Orthorhombic HfV3C2N2 from first principles

HfV3C2N2 was derived from HfTi3C2N2 (Pmmm; itself made from TiN by substitution) by replacing Ti by V.

How was it computed?
r2SCAN: meta-GGA DFT, gave the structure
HSE06: hybrid DFT, at the r2SCAN geometry
PBEsol: plane-wave DFT, relaxed for itself
PET-MAD-S 1.6: machine-learned potential, relaxed for itself

Computing times, on virtual CPUs of a shared Intel Xeon server
Method | k-points | One run
r2SCAN | 12×8×6 | 92 s on 1 CPU
PBEsol | 12×8×6 | 68 s on 1 CPU
r2SCAN+SOC | 12×8×6 | 4.7 min on 2 CPUs
HSE06 | 10×7×5 | 78 s on 4 CPUs
HSE12 | 10×7×5 | 78 s on 4 CPUs
PET-MAD-S 1.6 | n/a | under 1 s on 1 CPU
One run is the wall time to compute the 8-atom cell from scratch, at fixed geometry with those k-points, plus any analysis of its bands, orbitals and charges, which differs between methods.

The formation energy's elemental references include diamond-cubic C. HSE06 tends to make a metal's bands too wide and its moments too large, so a GGA is often nearer to measurement. The density of states is a broadened average over interpolated bands, and can be 20% or more from the value at the Fermi level itself.

What does the calculation predict?
Property | r2SCAN | HSE06 | PBEsol | PET-MAD-S 1.6
Formation energy (eV/atom) | −0.961 | n/a | −0.916 | −0.995
Volume per atom (Å³) | 9.76 | n/a | 9.54 | 9.76
Bulk modulus (GPa) | n/a | n/a | 284 | 253
Density of states at E_F (states/eV per atom) | 0.56 | 0.24 | 0.59 | n/a
Shear modulus (GPa) | n/a | n/a | 180 | 139
Debye temperature from elasticity (K) | n/a | n/a | 723 | 641

It has no band gap in r2SCAN, and the states at the Fermi level are mainly V d. It has none in HSE06 or HSE12 either.

What is known of its stability?
At 0 K, PBEsol finds an imaginary vibration in a supercell of 192 atoms, which may only come from too few k-points.

Where are the atoms?
The crystal is orthorhombic (Pmmm). Its primitive cell in fractional coordinates:
a, b, c = 3.074, 4.213, 6.03 Å; α, β, γ = 90°, 90°, 90°
C 0.5 0 0.7345
C 0.5 0 0.2655
N 0 0.5 0
N 0 0.5 0.5
V 0.5 0.5 0.714
V 0 0 0.5
V 0.5 0.5 0.286
Hf 0 0 0